Relaxed structures: AuCuZn4

In AuCuZn4, every Au atom was replaced by Pd, Ag or Pt. Each began in the structure of AuCuZn4, and the atoms and the lattice relaxed within its symmetry.

AuCuZn4 (C2/m), relaxed in r2SCAN (our DFT code):
{"group": "C2/m", "cell": {"a": 4.608, "b": 8.289, "c": 4.577, "beta": 105.36}, "sites": [["Au", "2d", 0, 0.5, 0.5], ["Cu", "2a", 0, 0, 0], ["Zn", "4g", 0, 0.3287, 0], ["Zn", "4h", 0, 0.1632, 0.5]]}

AuCuZn4 (C2/m), relaxed in PBEsol (our DFT code):
{"group": "C2/m", "cell": {"a": 4.61, "b": 8.195, "c": 4.579, "beta": 106.28}, "sites": [["Au", "2d", 0, 0.5, 0.5], ["Cu", "2a", 0, 0, 0], ["Zn", "4g", 0, 0.3286, 0], ["Zn", "4h", 0, 0.1632, 0.5]]}

AuCuZn4 (C2/m), relaxed in vdW-DF3-opt1 (Quantum ESPRESSO):
{"group": "C2/m", "cell": {"a": 4.611, "b": 8.233, "c": 4.57, "beta": 105.93}, "sites": [["Au", "2d", 0, 0.5, 0.5], ["Cu", "2a", 0, 0, 0], ["Zn", "4g", 0, 0.3276, 0], ["Zn", "4h", 0, 0.163, 0.5]]}

AuCuZn4 (C2/m), relaxed in r2SCAN+D3(BJ)-ATM (our DFT code):
{"group": "C2/m", "cell": {"a": 4.593, "b": 8.258, "c": 4.561, "beta": 105.44}, "sites": [["Au", "2d", 0, 0.5, 0.5], ["Cu", "2a", 0, 0, 0], ["Zn", "4g", 0, 0.3285, 0], ["Zn", "4h", 0, 0.1634, 0.5]]}

AuCuZn4 (C2/m), relaxed in HSE06 (our DFT code):
{"group": "C2/m", "cell": {"a": 4.653, "b": 8.381, "c": 4.636, "beta": 104.86}, "sites": [["Au", "2d", 0, 0.5, 0.5], ["Cu", "2a", 0, 0, 0], ["Zn", "4g", 0, 0.3315, 0], ["Zn", "4h", 0, 0.1634, 0.5]]}

AuCuZn4 (C2/m), relaxed in LDA (SIESTA):
{"group": "C2/m", "cell": {"a": 4.534, "b": 8.003, "c": 4.504, "beta": 106.87}, "sites": [["Au", "2d", 0, 0.5, 0.5], ["Cu", "2a", 0, 0, 0], ["Zn", "4g", 0, 0.3265, 0], ["Zn", "4h", 0, 0.1649, 0.5]]}

PdCuZn4 (C2/m), relaxed in r2SCAN (our DFT code):
{"group": "C2/m", "cell": {"a": 4.56, "b": 8.1, "c": 4.562, "beta": 106.27}, "sites": [["Cu", "2a", 0, 0, 0], ["Pd", "2d", 0, 0.5, 0.5], ["Zn", "4g", 0, 0.3342, 0], ["Zn", "4h", 0, 0.1643, 0.5]]}

PdCuZn4 (C2/m), relaxed in PBEsol (our DFT code):
{"group": "C2/m", "cell": {"a": 4.57, "b": 8.006, "c": 4.567, "beta": 107.41}, "sites": [["Cu", "2a", 0, 0, 0], ["Pd", "2d", 0, 0.5, 0.5], ["Zn", "4g", 0, 0.334, 0], ["Zn", "4h", 0, 0.1643, 0.5]]}

PdCuZn4 (C2/m), relaxed in r2SCAN+D3(BJ)-ATM (our DFT code):
{"group": "C2/m", "cell": {"a": 4.55, "b": 8.059, "c": 4.552, "beta": 106.5}, "sites": [["Cu", "2a", 0, 0, 0], ["Pd", "2d", 0, 0.5, 0.5], ["Zn", "4g", 0, 0.3339, 0], ["Zn", "4h", 0, 0.1644, 0.5]]}

PdCuZn4 (C2/m), relaxed in HSE06 (our DFT code):
{"group": "C2/m", "cell": {"a": 4.519, "b": 8.416, "c": 4.523, "beta": 102.24}, "sites": [["Cu", "2a", 0, 0, 0], ["Pd", "2d", 0, 0.5, 0.5], ["Zn", "4g", 0, 0.337, 0], ["Zn", "4h", 0, 0.1641, 0.5]]}

PdCuZn4 (C2/m), relaxed in LDA (SIESTA):
{"group": "C2/m", "cell": {"a": 4.494, "b": 7.858, "c": 4.49, "beta": 107.93}, "sites": [["Cu", "2a", 0, 0, 0], ["Pd", "2d", 0, 0.5, 0.5], ["Zn", "4g", 0, 0.3314, 0], ["Zn", "4h", 0, 0.1649, 0.5]]}

AgCuZn4 (C2/m), relaxed in r2SCAN (our DFT code):
{"group": "C2/m", "cell": {"a": 4.542, "b": 8.401, "c": 4.525, "beta": 103.42}, "sites": [["Ag", "2d", 0, 0.5, 0.5], ["Cu", "2a", 0, 0, 0], ["Zn", "4g", 0, 0.3288, 0], ["Zn", "4h", 0, 0.1637, 0.5]]}

AgCuZn4 (C2/m), relaxed in PBEsol (our DFT code):
{"group": "C2/m", "cell": {"a": 4.569, "b": 8.26, "c": 4.54, "beta": 105.33}, "sites": [["Ag", "2d", 0, 0.5, 0.5], ["Cu", "2a", 0, 0, 0], ["Zn", "4g", 0, 0.3288, 0], ["Zn", "4h", 0, 0.1635, 0.5]]}

AgCuZn4 (C2/m), relaxed in r2SCAN+D3(BJ)-ATM (our DFT code):
{"group": "C2/m", "cell": {"a": 4.525, "b": 8.364, "c": 4.509, "beta": 103.49}, "sites": [["Ag", "2d", 0, 0.5, 0.5], ["Cu", "2a", 0, 0, 0], ["Zn", "4g", 0, 0.3287, 0], ["Zn", "4h", 0, 0.1639, 0.5]]}

AgCuZn4 (C2/m), relaxed in LDA (SIESTA):
{"group": "C2/m", "cell": {"a": 4.454, "b": 8.125, "c": 4.432, "beta": 104.71}, "sites": [["Ag", "2d", 0, 0.5, 0.5], ["Cu", "2a", 0, 0, 0], ["Zn", "4g", 0, 0.3275, 0], ["Zn", "4h", 0, 0.1652, 0.5]]}

PtCuZn4 (C2/m), relaxed in r2SCAN (our DFT code):
{"group": "C2/m", "cell": {"a": 4.61, "b": 8.045, "c": 4.614, "beta": 108.05}, "sites": [["Cu", "2a", 0, 0, 0], ["Pt", "2d", 0, 0.5, 0.5], ["Zn", "4g", 0, 0.3345, 0], ["Zn", "4h", 0, 0.1645, 0.5]]}

PtCuZn4 (C2/m), relaxed in PBEsol (our DFT code):
{"group": "C2/m", "cell": {"a": 4.597, "b": 8.002, "c": 4.599, "beta": 108.34}, "sites": [["Cu", "2a", 0, 0, 0], ["Pt", "2d", 0, 0.5, 0.5], ["Zn", "4g", 0, 0.3343, 0], ["Zn", "4h", 0, 0.1645, 0.5]]}

PtCuZn4 (C2/m), relaxed in vdW-DF3-opt1 (Quantum ESPRESSO):
{"group": "C2/m", "cell": {"a": 4.602, "b": 8.008, "c": 4.602, "beta": 108.29}, "sites": [["Cu", "2a", 0, 0, 0], ["Pt", "2d", 0, 0.5, 0.5], ["Zn", "4g", 0, 0.3336, 0], ["Zn", "4h", 0, 0.1644, 0.5]]}

PtCuZn4 (C2/m), relaxed in r2SCAN+D3(BJ)-ATM (our DFT code):
{"group": "C2/m", "cell": {"a": 4.598, "b": 8.014, "c": 4.601, "beta": 108.14}, "sites": [["Cu", "2a", 0, 0, 0], ["Pt", "2d", 0, 0.5, 0.5], ["Zn", "4g", 0, 0.3342, 0], ["Zn", "4h", 0, 0.1646, 0.5]]}

PtCuZn4 (C2/m), relaxed in HSE06 (our DFT code):
{"group": "C2/m", "cell": {"a": 4.611, "b": 8.206, "c": 4.64, "beta": 106.59}, "sites": [["Cu", "2a", 0, 0, 0], ["Pt", "2d", 0, 0.5, 0.5], ["Zn", "4g", 0, 0.3373, 0], ["Zn", "4h", 0, 0.1649, 0.5]]}

PtCuZn4 (C2/m), relaxed in LDA (SIESTA):
{"group": "C2/m", "cell": {"a": 4.517, "b": 7.88, "c": 4.512, "beta": 108.29}, "sites": [["Cu", "2a", 0, 0, 0], ["Pt", "2d", 0, 0.5, 0.5], ["Zn", "4g", 0, 0.3311, 0], ["Zn", "4h", 0, 0.1655, 0.5]]}
